Monoclinic K2NaRbAg2Bi2 from first principles

This crystal was derived from Cs3RbAg2Bi2 (Pm) by replacing Cs by K, then replacing 33.3% of the K by Na in an ordered pattern.

We optimised the atoms and lattice with plane-wave r2SCAN in our DFT code, keeping the symmetry. We then ran the hybrid HSE06 (our DFT code) on the result. For comparison we relaxed it with PBEsol (our DFT code) and the machine-learned potential PET-OMat-S.

Computing times, on virtual CPUs of a shared AMD EPYC server
Method | k-points | One run
r2SCAN (our DFT code) | 4×4×4 | 95 s on 1 CPU
PBEsol (our DFT code) | 4×4×4 | 52 s on 1 CPU
r2SCAN+D3(BJ)-ATM (our DFT code) | 4×4×4 | 56 s on 1 CPU
MN15-L (VASP) | 4×4×4 | not given
HSE06 (our DFT code) | 2×2×2 | 52 s on 1 CPU
revPBE0 (VASP) | 2×2×2 | not given
PET-OMat-S | n/a | under 1 s on 1 CPU
One run is the wall time to compute the 8-atom cell from scratch, at fixed geometry with those k-points, plus any analysis of its bands, orbitals and charges, which differs between methods.

Spin-orbit coupling is left out of the properties listed below, though the crystal holds Bi.

The crystal is monoclinic (Pm). Its primitive cell in POSCAR format:
K2NaRbAg2Bi2
1.0
7.1859 0 0.3347
0 6.1742 0
-1.7127 0 6.1971
Rb Ag Na K Bi
1 2 1 2 2
Direct
0.2984 0.5 0.2651
0.4868 0.2531 0.8225
0.4868 0.7469 0.8225
0.964 0 0.003
0.6465 0 0.3708
0.973 0.5 0.6442
0.1953 0 0.5863
0.7664 0.5 0.0889

At 0 K, r2SCAN finds no imaginary vibration at the zone centre.

Band gap (eV): r2SCAN gives 0.95, HSE06 gives 1.06, PBEsol gives 0.64
Formation energy (eV/atom): r2SCAN gives −0.387, PBEsol gives −0.279, PET-OMat-S gives −0.297
Volume per atom (Å³): r2SCAN gives 34.81, PBEsol gives 33.70, PET-OMat-S gives 36.25
Bulk modulus (GPa): PBEsol gives 18, PET-OMat-S gives 15
Harmonic-mean electron mass (m_e): r2SCAN gives 0.194, PBEsol gives 0.164
Harmonic-mean hole mass (m_e): r2SCAN gives 1.72

In r2SCAN the gap is indirect; the valence edge is mainly Bi p. revPBE0 typically makes a semiconductor's gap 0.6 eV too wide. The hybrid revPBE0 in the program VASP disagrees on the band gap, giving 1.70 eV. Local-orbital LDA in the program CP2K has no result, as its relaxation didn't settle in 14 steps.